Relaxed structures: MgZn

The outermost plane of Mg on both faces of a (100) film of MgZn was replaced by Al, Cd or In. The film has 10 atoms in its cell. They relaxed, at the in-plane lattice that an earlier step gave it.

A (100) film of MgZn, about 8 Å thick ({11-20} on the underlying hexagonal axes), relaxed in PBE (GPAW):
10
Lattice="4.8446 0 0 0 4.9498 0 0 0 19.2322" pbc="T T F"
Mg 2.422 0.566 6.49
Zn 0 1.929 6.919
Zn 2.422 2.99 7.997
Mg 0 4.408 8.036
Mg 2.422 0.536 9.616
Zn 0 1.986 9.616
Zn 2.422 2.99 11.235
Mg 0 4.408 11.196
Zn 0 1.929 12.313
Mg 2.422 0.566 12.742

A (100) film of MgZn, about 8 Å thick ({11-20} on the underlying hexagonal axes), with Al for the outermost Mg, relaxed in PBE (GPAW):
10
Lattice="4.8446 0 0 0 4.9498 0 0 0 19.2612" pbc="T T F"
Al 2.422 0.601 6.695
Zn 0 1.839 6.87
Zn 2.422 3.031 7.678
Mg 0 4.369 8.005
Mg 2.422 0.595 9.631
Zn 0 2.033 9.631
Mg 0 4.369 11.256
Zn 2.422 3.031 11.584
Zn 0 1.839 12.391
Al 2.422 0.601 12.566

A (100) film of MgZn, about 8 Å thick ({11-20} on the underlying hexagonal axes), with Cd for the outermost Mg, relaxed in PBE (GPAW):
10
Lattice="4.8446 0 0 0 4.9498 0 0 0 19.2612" pbc="T T F"
Cd 2.422 0.588 6.567
Zn 0 1.921 6.882
Mg 0 4.404 8.015
Zn 2.422 2.992 8.141
Mg 2.422 0.524 9.631
Zn 0 1.974 9.631
Zn 2.422 2.992 11.12
Mg 0 4.404 11.246
Zn 0 1.921 12.379
Cd 2.422 0.588 12.694

A (100) film of MgZn, about 8 Å thick ({11-20} on the underlying hexagonal axes), with In for the outermost Mg, relaxed in PBE (GPAW):
10
Lattice="4.8446 0 0 0 4.9498 0 0 0 19.2612" pbc="T T F"
In 2.422 0.52 6.434
Zn 0 1.948 6.915
Mg 0 4.417 8.032
Zn 2.422 2.987 8.075
Mg 2.422 0.536 9.631
Zn 0 2.028 9.631
Zn 2.422 2.987 11.186
Mg 0 4.417 11.229
Zn 0 1.948 12.346
In 2.422 0.52 12.827
